AsP3O4F4 (P1)

This crystal was modelled from AsOF (Cc) by replacing 75% of the As by P in an ordered pattern.

rVV10: plane-wave DFT (our DFT code), gave the structure
HSE06+D3(BJ): hybrid DFT (VASP), at the rVV10 geometry
r2SCAN+D3(BJ): meta-GGA DFT (our DFT code), relaxed for itself

Computing times, on virtual CPUs of a shared Intel Xeon server
Method | k-points | One run
rVV10 (our DFT code) | 6×5×4 | 3.4 min on 1 CPU
r2SCAN+D3(BJ) (our DFT code) | 6×5×4 | 2.5 min on 1 CPU
HSE06+D3(BJ) (VASP) | 3×3×2 | not given
One run is the wall time to compute the 12-atom cell from scratch, at fixed geometry with those k-points, plus any analysis of its bands, orbitals and charges, which differs between methods.

The formation energy's elemental references include orthorhombic P. The geometry comes from the rVV10 functional, which tends to make lattice constants too large, by up to about 3%.

Property | rVV10 | HSE06+D3(BJ) | r2SCAN+D3(BJ)
Band gap (eV) | 3.70 | 5.13 | 4.22
Formation energy (eV/atom) | −1.895 | n/a | −1.943
Volume per atom (Å³) | 16.02 | n/a | 15.93
Mean static permittivity | n/a | n/a | 4.6

In rVV10 the gap is indirect; the valence edge is mainly P p, O p and P s; the conduction edge is mainly As p and P p. The hybrid HSE06+D3(BJ) in our DFT code has no result, as it relaxes the crystal to another structure.

At 0 K, rVV10 finds no imaginary vibration at the zone centre, though r2SCAN+D3(BJ) finds almost no stiffness against one strain.

The crystal is triclinic (P1). Its primitive cell in POSCAR format:
AsP3O4F4
1.0
2.514 -4.6714 -0.0859
4.4507 -0.1523 4.506
-4.7735 0.2324 4.6241
O F P As
4 4 3 1
Direct
0.8795 0.2301 0.1121
0.8927 0.7149 0.6431
0.1119 0.8999 0.958
0.1258 0.4176 0.4582
0.218 0.482 0.0093
0.2229 0.9671 0.5021
0.7374 0.89 0.0953
0.7671 0.3644 0.5891
0.7733 0.0666 0.9385
0.7946 0.561 0.4478
0.2235 0.6746 0.8457
0.2533 0.1695 0.3336